Hexagonal ScNbAs2 from first principles

The starting structure is that of TiAs (P6_3/mmc), with Ti replaced by equal parts of Sc and Nb in one ordered arrangement.

PBEsol: plane-wave DFT (VASP), gave the structure
SevenNet-0+D3(BJ): machine-learned potential, relaxed for itself

Computing times, on virtual CPUs of a shared server
Method | k-points | One run
PBEsol (VASP) | 8×8×2 | 77 s on 1 CPU
r2SCAN (VASP) | 8×8×2 | 7 min on 1 CPU
HSE06 (VASP) | 4×4×1 | 6 min on 2 CPUs
SevenNet-0+D3(BJ) | n/a | under 1 s on 1 CPU
One run is the wall time to compute the 8-atom cell from scratch, at fixed geometry with those k-points, plus any analysis of its bands, orbitals and charges, which differs between methods.

A machine-learned potential finds that this structure, once disturbed, distorts and gains at least 31 meV per atom.

The crystal is hexagonal, P-6m2 (No. 187), with a = 3.651 Å, c = 12.850 Å. Its sites are Sc 2i (2/3, 1/3, 0.1317); As 2h (1/3, 2/3, 0.2550), 1f (2/3, 1/3, 1/2), 1a (0, 0, 0); Nb 2g (0, 0, 0.3720). Sc has 6 As at 2.64 to 2.70 Å; Nb has 6 As at 2.59 to 2.67 Å.

Formation energy (eV/atom): PBEsol gives −0.958, SevenNet-0+D3(BJ) gives −0.968
Volume per atom (Å³): PBEsol gives 18.54, SevenNet-0+D3(BJ) gives 18.57
Bulk modulus (GPa): PBEsol gives 124, SevenNet-0+D3(BJ) gives 115
Highest TO phonon at Γ (cm⁻¹): PBEsol gives 307, SevenNet-0+D3(BJ) gives 239

It has no band gap in PBEsol. PBEsol in the program GPAW has no result, as it didn't converge within the allowed steps.

At 0 K, PBEsol finds no imaginary vibration at the zone centre, though SevenNet-0+D3(BJ) finds it unstable, with imaginary vibration in a supercell of 32 atoms (down to 68i cm⁻¹).